Crystal record: TiSnGe4O12 (C2)

This crystal was built from TiGe2O6 (C2/c) by replacing 50% of the Ti by Sn in an ordered pattern.

How was it computed?
r2SCAN: meta-GGA DFT (VASP), gave the structure
HSE03: hybrid DFT (VASP), at the r2SCAN geometry
PBEsol: plane-wave DFT (VASP), relaxed for itself

Computing times, on virtual CPUs of a shared Intel Xeon server
Method | k-points | One run
r2SCAN (VASP) | 4×4×4 | not given
r2SCAN (GPAW) | 4×4×4 | 10 min on 8 CPUs
PBEsol (VASP) | 4×4×4 | not given
revTPSS (VASP) | 4×4×4 | not given
HSE03 (VASP) | 2×2×3 | not given
One run is the wall time to compute the 18-atom cell from scratch, at fixed geometry with those k-points, plus any analysis of its bands, orbitals and charges, which differs between methods.

What does the calculation predict?
Property | r2SCAN | HSE03 | PBEsol
Band gap (eV) | 3.78 | 4.73 | 3.09
Formation energy (eV/atom) | −2.044 | n/a | −1.938
Volume per atom (Å³) | 13.22 | n/a | 13.24
Harmonic-mean electron mass (m_e) | n/a | n/a | 0.485
Harmonic-mean hole mass (m_e) | 2.53 | n/a | 2.46

In r2SCAN the valence edge is mainly O p.

What is known of its stability?
At 0 K, PBEsol finds no imaginary vibration at the zone centre.

Where are the atoms?
The crystal is monoclinic (C2). Its primitive cell in extended XYZ format, in Å:
18
Lattice="5.0216 -4.4952 -0.0605 5.0216 4.4952 -0.0605 -1.825 0 5.2927" pbc="T T T"
O 4.644 -0.125 4.951
O 2.662 -0.125 2.867
O 3.61 0.118 0.218
O 5.521 0.118 2.307
O 5.07 2.427 3.794
O 2.236 2.427 4.024
O 2.949 -2.442 1.343
O 6.182 -2.442 1.182
O 8.264 -0.608 1.893
O 0.867 -0.608 0.632
O -0.053 0.633 3.358
O 7.359 0.633 4.46
Sn 4.565 -3.598 1.263
Ti 3.653 3.559 3.909
Ge 6.595 -0.769 1.263
Ge 2.536 -0.769 1.262
Ge 1.624 0.786 3.918
Ge 5.682 0.786 3.9

Ti has 6 O at 1.82 to 2.14 Å; Sn has 6 O at 1.99 to 2.12 Å; Ge has 4 O at 1.73 to 1.79 Å.